Relaxed structures: LaY5Sb6

In LaY5Sb6, a fraction x of the Sb atoms was replaced by As. Every composition used one cell of 12 atoms with 6 of these sites, and the atoms and the lattice relaxed.

LaY5Sb4As2 (P1), relaxed in PBEsol (Quantum ESPRESSO):
12
Lattice="3.717 -6.4213 0.008 3.7219 6.4242 0.0071 -2.4726 -0.0014 6.9648" pbc="T T T"
La 0.11 -0.055 0.018
Y 3.724 2.148 0.01
As 1.269 -2.214 1.78
Sb 4.899 -0.009 1.772
Sb 1.274 2.246 1.791
Y 2.474 -4.312 3.479
Y 2.365 -0.071 3.482
Y 2.617 4.386 3.507
Sb 3.699 -2.182 5.196
As 0.056 0.031 5.205
Sb 3.694 2.133 5.196
Y 1.135 -2.094 6.953

LaY5Sb3As3 (Cm), relaxed in PBEsol (Quantum ESPRESSO):
{"group": "Cm", "cell": {"a": 7.363, "b": 12.707, "c": 7.322, "beta": 109.26}, "sites": [["As", "2a", 0.2448, 0.5, 0.2541], ["As", "4b", 0.2445, 0.3269, 0.7446], ["La", "2a", 0.4773, 0.5, 0.9922], ["Sb", "2a", 0.2573, 0, 0.7473], ["Sb", "4b", 0.2556, 0.1658, 0.2552], ["Y", "2a", 0.0227, 0.5, 0.5067], ["Y", "4b", 0.0079, 0.3319, 0.9951], ["Y", "4b", 0.491, 0.3352, 0.5049]]}

LaY5SbAs5 (P1), relaxed in PBEsol (Quantum ESPRESSO):
12
Lattice="3.5992 -6.2341 0.0038 3.5987 6.2338 -0.002 -2.4046 -0.0031 6.7752" pbc="T T T"
Y 3.636 -2.026 0.044
La 0.037 -0.058 0.033
Y 3.529 2.081 0.035
As 1.224 -2.159 1.733
As 4.743 0.035 1.715
As 1.226 2.122 1.727
Y 2.349 4.249 3.344
Y 2.477 -4.182 3.364
Y 2.364 -0.077 3.355
Sb 3.565 2.125 5.04
As 3.568 -2.121 5.053
As 0.049 -0.004 5.057

LaY5As6 (C2/m), relaxed in PBEsol (Quantum ESPRESSO):
{"group": "C2/m", "cell": {"a": 7.121, "b": 12.338, "c": 7.121, "beta": 109.53}, "sites": [["As", "4i", 0.2438, 0.5, 0.2535], ["As", "8j", 0.2446, 0.3297, 0.745], ["La", "2a", 0, 0, 0], ["Y", "2d", 0, 0.5, 0.5], ["Y", "4g", 0, 0.3328, 0], ["Y", "4h", 0, 0.1648, 0.5]]}
